Relaxed structures: ScCoSi

In ScCoSi, every Sc atom was replaced by Ti, V, Mn or Tb. Each began in the structure of ScCoSi, and the atoms and the lattice relaxed within its symmetry.

TiCoSi (Pnma), held on the lattice of ScCoSi, relaxed in PBE (VASP):
{"group": "Pnma", "cell": {"a": 6.445, "b": 3.989, "c": 6.835}, "sites": [["Co", "4c", 0.1376, 0.25, 0.0662], ["Si", "4c", 0.2251, 0.75, 0.8935], ["Ti", "4c", 0.0004, 0.25, 0.7016]]}
